Relaxed structures: MnFe2Ni

In MnFe2Ni, every Ni atom was replaced by Co or Pd. Each began in the structure of MnFe2Ni, and the atoms and the lattice relaxed within its symmetry.

MnFe2Co (Pmmm), spin-polarized, relaxed in PBE (GPAW) (doubtful):
{"group": "Pmmm", "cell": {"a": 2.499, "b": 3.555, "c": 5.016}, "sites": [["Co", "1f", 0.5, 0.5, 0], ["Fe", "2q", 0, 0, 0.2453], ["Mn", "1h", 0.5, 0.5, 0.5]]}

MnFe2Pd (Pmmm), held on the lattice of MnFe2Ni, spin-polarized, relaxed in PBE (GPAW) (doubtful):
{"group": "Pmmm", "cell": {"a": 2.501, "b": 3.61, "c": 4.995}, "sites": [["Fe", "2q", 0, 0, 0.2664], ["Mn", "1h", 0.5, 0.5, 0.5], ["Pd", "1f", 0.5, 0.5, 0]]}
